Crystal record: AuAlSeS (Cm)

AuAlSeS was derived from AuAlS2 (R-3m) by replacing 50% of the S by Se in an ordered pattern.

Method
We optimised the atoms and lattice with plane-wave HSE06 in our DFT code, keeping the symmetry. For comparison we relaxed it with r2SCAN (our DFT code) and r2SCAN+SOC (our DFT code).

Computing times, on virtual CPUs of a shared AMD EPYC server
Method | k-points | One run
HSE06 (our DFT code) | 3×3×2 | 92 s on 1 CPU
r2SCAN (our DFT code) | 5×5×4 | 2 min on 1 CPU
r2SCAN+SOC (our DFT code) | 5×5×4 | 2.1 min on 2 CPUs
HISS (our DFT code) | 3×3×2 | 2 min on 1 CPU
One run is the wall time to compute the 12-atom cell from scratch, at fixed geometry with those k-points, plus any analysis of its bands, orbitals and charges, which differs between methods. Semilocal runs correct the energies, forces and stresses of HSE06 (our DFT code) and HISS (our DFT code) for a coarse k-mesh, and a single run's time leaves them out.

The formation energy's elemental references include the S8 molecule. The HSE06 k-mesh is coarse, which can put its gap about 0.05 eV off.

Structure
data_AuAlSeS
_symmetry_space_group_name_H-M 'Cm'
_symmetry_Int_Tables_number 8
_cell_length_a 6.33
_cell_length_b 10.959
_cell_length_c 7.615
_cell_angle_alpha 90
_cell_angle_beta 106.08
_cell_angle_gamma 90
loop_
_atom_site_label
_atom_site_fract_x
_atom_site_fract_y
_atom_site_fract_z
Al1 0.1585 0.3334 0.497
Al2 0.1797 0 0.4966
Se1 0.0598 0.1651 0.6836
S1 0.5581 0 0.6661
S2 0.2748 0.1682 0.3284
Se2 0.773 0 0.311
Au1 0.1716 0.1669 0.0135
Au2 0.6597 0 0.9812

Properties
Property | HSE06 | r2SCAN | r2SCAN+SOC
Band gap (eV) | 2.19 | 1.75 | 1.66
Formation energy (eV/atom) | −0.742 | −0.746 | −0.732
Volume per atom (Å³) | 21.15 | 21.08 | 21.04
Bulk modulus (GPa) | 76 | 78 | n/a
Shear modulus (GPa) | 28 | 27 | n/a

In HSE06 the gap is indirect. LDA in the program VASP disagrees on the band gap, giving 1.09 eV.

Stability
At 0 K, PBEsol in our DFT code finds a vibration that is very soft or unstable, though PBEsol in the program VASP finds no imaginary vibration at the zone centre. Its HSE06 energy of mixing from AuAlS2 and AuAlSe2 in the R-3m structure is +7 meV/atom.